Relaxed structures: SrMg6Al2

In SrMg6Al2, one Sr atom in 4 was replaced by K, Ca or Y. All runs used one cell of 36 atoms, in which the atoms and the lattice relaxed.

SrMg6Al2 (P4/mmm), relaxed in r2SCAN (our DFT code):
{"group": "P4/mmm", "cell": {"a": 4.653, "c": 10.12}, "sites": [["Al", "2h", 0.5, 0.5, 0.1295], ["Mg", "1b", 0, 0, 0.5], ["Mg", "1d", 0.5, 0.5, 0.5], ["Mg", "4i", 0, 0.5, 0.2892], ["Sr", "1a", 0, 0, 0]]}

SrMg6Al2 (P4/mmm), relaxed in PBEsol (our DFT code):
{"group": "P4/mmm", "cell": {"a": 4.603, "c": 10.194}, "sites": [["Al", "2h", 0.5, 0.5, 0.1273], ["Mg", "1b", 0, 0, 0.5], ["Mg", "1d", 0.5, 0.5, 0.5], ["Mg", "4i", 0, 0.5, 0.2879], ["Sr", "1a", 0, 0, 0]]}

SrMg6Al2 (P4/mmm), relaxed in MS0 (VASP):
{"group": "P4/mmm", "cell": {"a": 4.665, "c": 10.166}, "sites": [["Al", "2h", 0.5, 0.5, 0.1293], ["Mg", "1b", 0, 0, 0.5], ["Mg", "1d", 0.5, 0.5, 0.5], ["Mg", "4i", 0, 0.5, 0.2857], ["Sr", "1a", 0, 0, 0]]}

K substituting for Sr in SrMg6Al2 (P4/mmm), 1 in 4, relaxed in r2SCAN (our DFT code):
{"group": "I4/mmm", "cell": {"a": 9.394, "c": 20.018}, "sites": [["Al", "16m", 0.2476, 0.2476, 0.4343], ["K", "2a", 0, 0, 0], ["Mg", "4d", 0, 0.5, 0.25], ["Mg", "4e", 0, 0, 0.249], ["Mg", "8f", 0.25, 0.25, 0.25], ["Mg", "16n", 0, 0.2493, 0.3543], ["Mg", "16n", 0, 0.2512, 0.1442], ["Sr", "2b", 0, 0, 0.5], ["Sr", "4c", 0, 0.5, 0]]}

K substituting for Sr in SrMg6Al2 (P4/mmm), 1 in 4, relaxed in PBEsol (our DFT code):
{"group": "I4/mmm", "cell": {"a": 9.304, "c": 20.131}, "sites": [["Al", "16m", 0.2474, 0.2474, 0.4353], ["K", "2a", 0, 0, 0], ["Mg", "4d", 0, 0.5, 0.25], ["Mg", "4e", 0, 0, 0.2488], ["Mg", "8f", 0.25, 0.25, 0.25], ["Mg", "16n", 0, 0.2493, 0.3548], ["Mg", "16n", 0, 0.2512, 0.1436], ["Sr", "2b", 0, 0, 0.5], ["Sr", "4c", 0, 0.5, 0]]}

K substituting for Sr in SrMg6Al2 (P4/mmm), 1 in 4, relaxed in MS0 (VASP):
{"group": "I4/mmm", "cell": {"a": 9.41, "c": 20.147}, "sites": [["Al", "16m", 0.2475, 0.2475, 0.4345], ["K", "2a", 0, 0, 0], ["Mg", "4d", 0, 0.5, 0.25], ["Mg", "4e", 0, 0, 0.2487], ["Mg", "8f", 0.25, 0.25, 0.25], ["Mg", "16n", 0, 0.2485, 0.356], ["Mg", "16n", 0, 0.2512, 0.1423], ["Sr", "2b", 0, 0, 0.5], ["Sr", "4c", 0, 0.5, 0]]}

K substituting for Sr in SrMg6Al2 (P4/mmm), 1 in 4, relaxed in HSE06 (our DFT code):
{"group": "I4/mmm", "cell": {"a": 9.419, "c": 20.066}, "sites": [["Al", "16m", 0.2474, 0.2474, 0.4345], ["K", "2a", 0, 0, 0], ["Mg", "4d", 0, 0.5, 0.25], ["Mg", "4e", 0, 0, 0.2489], ["Mg", "8f", 0.25, 0.25, 0.25], ["Mg", "16n", 0, 0.249, 0.3551], ["Mg", "16n", 0, 0.251, 0.1432], ["Sr", "2b", 0, 0, 0.5], ["Sr", "4c", 0, 0.5, 0]]}

Ca substituting for Sr in SrMg6Al2 (P4/mmm), 1 in 4, relaxed in r2SCAN (our DFT code):
{"group": "I4/mmm", "cell": {"a": 9.25, "c": 20.331}, "sites": [["Al", "16m", 0.248, 0.248, 0.064], ["Ca", "2a", 0, 0, 0], ["Mg", "4d", 0, 0.5, 0.25], ["Mg", "4e", 0, 0, 0.2515], ["Mg", "8f", 0.25, 0.25, 0.25], ["Mg", "16n", 0, 0.2479, 0.1445], ["Mg", "16n", 0, 0.2515, 0.3563], ["Sr", "2b", 0, 0, 0.5], ["Sr", "4c", 0, 0.5, 0]]}

Ca substituting for Sr in SrMg6Al2 (P4/mmm), 1 in 4, relaxed in PBEsol (our DFT code):
{"group": "I4/mmm", "cell": {"a": 9.103, "c": 20.703}, "sites": [["Al", "16m", 0.2477, 0.2477, 0.0622], ["Ca", "2a", 0, 0, 0], ["Mg", "4d", 0, 0.5, 0.25], ["Mg", "4e", 0, 0, 0.2514], ["Mg", "8f", 0.25, 0.25, 0.25], ["Mg", "16n", 0, 0.2482, 0.1439], ["Mg", "16n", 0, 0.2516, 0.3572], ["Sr", "2b", 0, 0, 0.5], ["Sr", "4c", 0, 0.5, 0]]}

Ca substituting for Sr in SrMg6Al2 (P4/mmm), 1 in 4, relaxed in MS0 (VASP):
{"group": "I4/mmm", "cell": {"a": 9.23, "c": 20.619}, "sites": [["Al", "16m", 0.2481, 0.2481, 0.0632], ["Ca", "2a", 0, 0, 0], ["Mg", "4d", 0, 0.5, 0.25], ["Mg", "4e", 0, 0, 0.2513], ["Mg", "8f", 0.25, 0.25, 0.25], ["Mg", "16n", 0, 0.2478, 0.1427], ["Mg", "16n", 0, 0.2518, 0.358], ["Sr", "2b", 0, 0, 0.5], ["Sr", "4c", 0, 0.5, 0]]}

Ca substituting for Sr in SrMg6Al2 (P4/mmm), 1 in 4, relaxed in HSE06 (our DFT code):
{"group": "I4/mmm", "cell": {"a": 9.274, "c": 20.383}, "sites": [["Al", "16m", 0.2481, 0.2481, 0.0639], ["Ca", "2a", 0, 0, 0], ["Mg", "4d", 0, 0.5, 0.25], ["Mg", "4e", 0, 0, 0.2515], ["Mg", "8f", 0.25, 0.25, 0.25], ["Mg", "16n", 0, 0.2479, 0.1437], ["Mg", "16n", 0, 0.2516, 0.3571], ["Sr", "2b", 0, 0, 0.5], ["Sr", "4c", 0, 0.5, 0]]}

Y substituting for Sr in SrMg6Al2 (P4/mmm), 1 in 4, relaxed in r2SCAN (our DFT code):
{"group": "I4/mmm", "cell": {"a": 9.105, "c": 20.74}, "sites": [["Al", "16m", 0.2439, 0.2439, 0.062], ["Mg", "4d", 0, 0.5, 0.25], ["Mg", "4e", 0, 0, 0.2532], ["Mg", "8f", 0.25, 0.25, 0.25], ["Mg", "16n", 0, 0.2458, 0.1446], ["Mg", "16n", 0, 0.2529, 0.3582], ["Sr", "2b", 0, 0, 0.5], ["Sr", "4c", 0, 0.5, 0], ["Y", "2a", 0, 0, 0]]}

Y substituting for Sr in SrMg6Al2 (P4/mmm), 1 in 4, relaxed in PBEsol (our DFT code):
{"group": "I4/mmm", "cell": {"a": 9.032, "c": 20.775}, "sites": [["Al", "16m", 0.2432, 0.2432, 0.0615], ["Mg", "4d", 0, 0.5, 0.25], ["Mg", "4e", 0, 0, 0.2535], ["Mg", "8f", 0.25, 0.25, 0.25], ["Mg", "16n", 0, 0.2461, 0.1445], ["Mg", "16n", 0, 0.2529, 0.3589], ["Sr", "2b", 0, 0, 0.5], ["Sr", "4c", 0, 0.5, 0], ["Y", "2a", 0, 0, 0]]}

Y substituting for Sr in SrMg6Al2 (P4/mmm), 1 in 4, relaxed in MS0 (VASP):
{"group": "I4/mmm", "cell": {"a": 9.108, "c": 20.907}, "sites": [["Al", "16m", 0.2435, 0.2435, 0.0617], ["Mg", "4d", 0, 0.5, 0.25], ["Mg", "4e", 0, 0, 0.2535], ["Mg", "8f", 0.25, 0.25, 0.25], ["Mg", "16n", 0, 0.2455, 0.1434], ["Mg", "16n", 0, 0.2539, 0.3598], ["Sr", "2b", 0, 0, 0.5], ["Sr", "4c", 0, 0.5, 0], ["Y", "2a", 0, 0, 0]]}

Y substituting for Sr in SrMg6Al2 (P4/mmm), 1 in 4, relaxed in HSE06 (our DFT code):
{"group": "I4/mmm", "cell": {"a": 9.108, "c": 20.88}, "sites": [["Al", "16m", 0.2434, 0.2434, 0.0616], ["Mg", "4d", 0, 0.5, 0.25], ["Mg", "4e", 0, 0, 0.2534], ["Mg", "8f", 0.25, 0.25, 0.25], ["Mg", "16n", 0, 0.246, 0.144], ["Mg", "16n", 0, 0.2532, 0.3592], ["Sr", "2b", 0, 0, 0.5], ["Sr", "4c", 0, 0.5, 0], ["Y", "2a", 0, 0, 0]]}
